Tetragonal Ti2MoSi from first principles

This crystal was derived from V2MoSi (P42/mmc) by replacing V by Ti.

Our DFT code relaxed the cell in r2SCAN, with our DFT code's soft PAW datasets, plane waves to 500 eV, Gaussian smearing of 0.1 eV. That geometry also served for the hybrid HSE06 (our DFT code). A copy was also relaxed with PBEsol (our DFT code) and the machine-learned potential PET-OMAD-S.

Computing times, on virtual CPUs of a shared AMD EPYC server
Method | k-points | One run
r2SCAN (our DFT code) | 8×8×8 | 58 s on 1 CPU
PBEsol (our DFT code) | 8×8×8 | 38 s on 1 CPU
LAK (VASP) | 8×8×8 | not given
HSE06 (our DFT code) | 7×7×7 | 57 s on 6 CPUs
PET-OMAD-S | n/a | under 1 s on 1 CPU
One run is the wall time to compute the 8-atom cell from scratch, at fixed geometry with those k-points, plus any analysis of its bands, orbitals and charges, which differs between methods.

HSE06 tends to make a metal's bands too wide and its moments too large, so a GGA is often nearer to measurement. The density of states is a broadened average over interpolated bands, and can be 20% or more from the value at the Fermi level itself.

data_Ti2MoSi
_symmetry_space_group_name_H-M 'P42/mmc'
_symmetry_Int_Tables_number 131
_cell_length_a 4.905
_cell_length_b 4.905
_cell_length_c 4.968
_cell_angle_alpha 90
_cell_angle_beta 90
_cell_angle_gamma 90
loop_
_atom_site_label
_atom_site_fract_x
_atom_site_fract_y
_atom_site_fract_z
Si1 0 0.5 0
Ti1 0.2527 0 0
Mo1 0.5 0.5 0.25

Property | Method and value
Formation energy (eV/atom) | r2SCAN gives −0.450, PBEsol gives −0.493, PET-OMAD-S gives −0.515
Volume per atom (Å³) | r2SCAN gives 14.94, PBEsol gives 14.63, PET-OMAD-S gives 14.56
Bulk modulus (GPa) | PBEsol gives 180, PET-OMAD-S gives 165
Density of states at E_F (states/eV per atom) | r2SCAN gives 1.25, HSE06 gives 0.94, PBEsol gives 1.30
Shear modulus (GPa) | PBEsol gives 69, PET-OMAD-S gives 83
Debye temperature from elasticity (K) | PBEsol gives 454, PET-OMAD-S gives 496
Highest phonon at Γ (cm⁻¹) | PBEsol gives 332, PET-OMAD-S gives 319

It has no band gap in r2SCAN, and the states at the Fermi level are mainly Ti d and Mo d. It has none in HSE06 either.

At 0 K, r2SCAN finds no imaginary vibration in a supercell of 216 atoms.